Relaxed structures: Cs2HgTiF6

In Cs2HgTiF6 at 3 GPa, every Hg atom was replaced by Li, Ag or Au. Each began in the structure of Cs2HgTiF6, and the atoms and the lattice relaxed at 3 GPa within its symmetry.

Cs2LiTiF6 (Fm-3m), at 3 GPa, spin-polarized, relaxed in PBEsol (VASP):
{"group": "Fm-3m", "cell": {"a": 8.358}, "sites": [["Cs", "8c", 0.25, 0.25, 0.25], ["F", "24e", 0, 0, 0.2378], ["Li", "4b", 0, 0, 0.5], ["Ti", "4a", 0, 0, 0]]}

Cs2AgTiF6 (Fm-3m), at 3 GPa, spin-polarized, relaxed in PBEsol (VASP):
{"group": "Fm-3m", "cell": {"a": 8.687}, "sites": [["Ag", "4b", 0, 0, 0.5], ["Cs", "8c", 0.25, 0.25, 0.25], ["F", "24e", 0, 0, 0.2262], ["Ti", "4a", 0, 0, 0]]}

Cs2AuTiF6 (Fm-3m), at 3 GPa, relaxed in PBEsol (VASP):
{"group": "Fm-3m", "cell": {"a": 9.014}, "sites": [["Au", "4b", 0, 0, 0.5], ["Cs", "8c", 0.25, 0.25, 0.25], ["F", "24e", 0, 0, 0.2074], ["Ti", "4a", 0, 0, 0]]}
